Crystal record: Ti2NbMg (P4/mmm)

Ti2NbMg was built from Ti2NbIn (P4/mmm) by replacing In by Mg.

Our DFT code relaxed the cell in r2SCAN, with our DFT code's soft PAW datasets, plane waves to 500 eV, Gaussian smearing of 0.1 eV. A copy was also relaxed with PBEsol (our DFT code).

Computing times, on virtual CPUs of a shared AMD EPYC server
Method | k-points | One run
r2SCAN (our DFT code) | 11×11×6 | 19 s on 1 CPU
PBEsol (our DFT code) | 11×11×6 | 14 s on 1 CPU
r2SCAN+D3(BJ)-ATM (our DFT code) | 11×11×6 | 27 s on 1 CPU
HSE06 (our DFT code) | 9×9×5 | 47 s on 2 CPUs
One run is the wall time to compute the 4-atom cell from scratch, at fixed geometry with those k-points, plus any analysis of its bands, orbitals and charges, which differs between methods.

The plasma energy is the unscreened one, from the bands' slopes on the Fermi surface, which was sampled on a fine grid of its own, and not on the k-mesh. It is not the plasmon's energy, which is shifted by transitions between bands. Among metals that have been measured, Drude fits to optical data mostly come within 10% of such values for simple and noble metals. They are up to about 40% lower for transition metals and their compounds, and lower still for strongly correlated ones. The mean over directions is a root mean square. The product ρλ of resistivity and mean free path follows from the Fermi surface alone, which was sampled on a fine grid of its own, and not on the k-mesh. It assumes one mean free path λ for all electrons, and gives neither ρ nor λ by itself. The smaller it is, the less resistivity a thin film's or wire's surfaces add. As a guide to real films it is rough: among metals that have been measured, fits to resistivity against thickness match it for some, and are larger for most, at times tenfold. The mean over directions is a harmonic one, and can be far from the value in any one direction: here the values in the basal plane and along c differ by a factor of up to 1.6.

{"space_group": "P4/mmm (No. 123)", "abc_angstrom": [3.317, 3.317, 6.77], "angles": [90, 90, 90], "sites": [["Ti", "2g", 0, 0, 0.2172], ["Nb", "1c", 0.5, 0.5, 0], ["Mg", "1d", 0.5, 0.5, 0.5]]}

Property | Method and value
Formation energy (eV/atom) | r2SCAN gives 0.088, PBEsol gives 0.083
Volume per atom (Å³) | r2SCAN gives 18.62, PBEsol gives 18.05
Drude plasma energy (mean over directions), in eV | r2SCAN gives 4.03, PBEsol gives 4.12
Resistivity times mean free path, ρλ (mean over directions), in 10⁻¹⁶ Ω m² | r2SCAN gives 10.2, PBEsol gives 9.3

It has no band gap in r2SCAN, and the states at the Fermi level are mainly Ti d. It has none in HSE06 either.

At 0 K, PBEsol finds an imaginary vibration in a supercell of 128 atoms, which may only come from too few k-points, though PBEsol in the program VASP finds no imaginary vibration at the zone centre. In r2SCAN it is unstable against its elements.